Relaxed structures: TaNb3AsP3

In TaNb3AsP3, one P atom in 9 (site 3 of 3) was replaced by O or Ge. All runs used one cell of 24 atoms, in which the atoms and the lattice relaxed.

TaNb3AsP3 (Cm), relaxed in r2SCAN:
{"group": "Cm", "cell": {"a": 11.986, "b": 3.357, "c": 6.754, "beta": 106.33}, "sites": [["As", "2a", 0.3311, 0, 0.9158], ["Nb", "2a", 0.0015, 0.5, 0.2542], ["Nb", "2a", 0.0022, 0.5, 0.7474], ["Nb", "2a", 0.2482, 0.5, 0.6156], ["P", "2a", 0.0827, 0, 0.042], ["P", "2a", 0.083, 0, 0.5405], ["P", "2a", 0.3341, 0, 0.4165], ["Ta", "2a", 0.2476, 0.5, 0.1332]]}

O substituting for P (site 3 of 3) in TaNb3AsP3 (Cm), 1 in 9, relaxed in r2SCAN:
24
Lattice="-1.8818 -3.3095 6.4535 5.9665 4.9663 -0.0075 -5.9651 4.9647 0.0091" pbc="T T T"
P 0.902 3.295 0.301
P -5.043 4.978 0.251
P 0.894 6.623 0.266
Ta -3.252 3.307 0.842
Ta 2.696 4.967 0.863
Ta -3.252 6.621 0.863
Nb -0.468 4.966 1.64
Nb -0.441 1.592 1.694
Nb -0.436 8.338 1.684
P -2.775 1.673 2.704
P 3.197 3.299 2.702
P -2.78 4.96 2.688
O -0.032 -0.001 3.477
P -0.033 3.305 3.491
P -0.033 6.625 3.484
Nb 1.747 1.617 3.96
Nb -4.227 3.354 3.963
Nb 1.797 4.964 3.976
Nb -1.333 -1.595 4.795
Nb -1.335 1.595 4.801
Nb -1.385 4.967 4.821
As -3.712 1.681 5.882
As 2.265 3.286 5.904
As -3.735 4.969 5.932

O substituting for P (site 3 of 3) in TaNb3AsP3 (Cm), 1 in 9, relaxed in PBE:
24
Lattice="-1.8887 -3.32 6.4765 5.9677 4.9823 -0.0134 -5.9664 4.9808 0.0154" pbc="T T T"
P 0.892 3.305 0.302
P -5.051 4.995 0.252
P 0.886 6.644 0.265
Ta -3.255 3.318 0.85
Ta 2.693 4.984 0.868
Ta -3.256 6.643 0.872
Nb -0.47 4.982 1.649
Nb -0.443 1.597 1.703
Nb -0.436 8.365 1.692
P -2.779 1.682 2.719
P 3.195 3.307 2.71
P -2.779 4.976 2.702
O -0.033 -0.004 3.485
P -0.035 3.316 3.502
P -0.035 6.646 3.494
Nb 1.748 1.62 3.968
Nb -4.229 3.368 3.978
Nb 1.796 4.98 3.985
Nb -1.336 -1.601 4.81
Nb -1.339 1.603 4.82
Nb -1.385 4.983 4.837
As -3.72 1.688 5.904
As 2.259 3.296 5.919
As -3.739 4.986 5.954

Ge substituting for P (site 3 of 3) in TaNb3AsP3 (Cm), 1 in 9, relaxed in r2SCAN:
24
Lattice="-1.8974 -3.379 6.4924 6.003 5.0692 -0.012 -6.0026 5.0688 0.0126" pbc="T T T"
P 0.918 3.387 0.244
P -5.103 5.061 0.31
P 0.919 6.759 0.275
Ta -3.291 3.381 0.884
Ta 2.718 5.067 0.85
Ta -3.293 6.758 0.872
Nb -0.46 1.735 1.619
Nb -0.466 8.406 1.622
Nb -0.457 5.068 1.654
P -2.757 1.674 2.707
P 3.242 3.392 2.691
P -2.787 5.072 2.716
Ge -0.037 -0.001 3.513
P -0.024 3.38 3.509
P -0.026 6.761 3.512
Nb 1.842 1.724 3.989
Nb -4.158 3.343 4.001
Nb 1.808 5.071 3.981
Nb -1.412 -1.733 4.882
Nb -1.41 1.731 4.878
Nb -1.39 5.071 4.856
As 2.221 3.393 5.94
As -3.779 5.066 5.93
As -3.778 1.68 5.963

Ge substituting for P (site 3 of 3) in TaNb3AsP3 (Cm), 1 in 9, relaxed in PBE:
24
Lattice="-1.9046 -3.3906 6.5163 5.9979 5.0865 -0.0203 -5.9977 5.0863 0.0208" pbc="T T T"
P 0.91 3.4 0.239
P -5.108 5.078 0.319
P 0.912 6.781 0.273
Ta -3.291 3.393 0.897
Ta 2.715 5.084 0.853
Ta -3.292 6.782 0.884
Nb -0.46 1.745 1.623
Nb -0.467 8.43 1.627
Nb -0.457 5.085 1.661
P -2.755 1.678 2.721
P 3.238 3.405 2.698
P -2.788 5.09 2.733
Ge -0.043 -0.002 3.524
P -0.03 3.392 3.519
P -0.031 6.784 3.523
Nb 1.84 1.734 3.996
Nb -4.155 3.35 4.016
Nb 1.805 5.089 3.988
Nb -1.415 -1.743 4.903
Nb -1.413 1.741 4.897
Nb -1.39 5.088 4.875
As -3.786 5.083 5.949
As -3.786 1.684 5.986
As 2.207 3.407 5.954
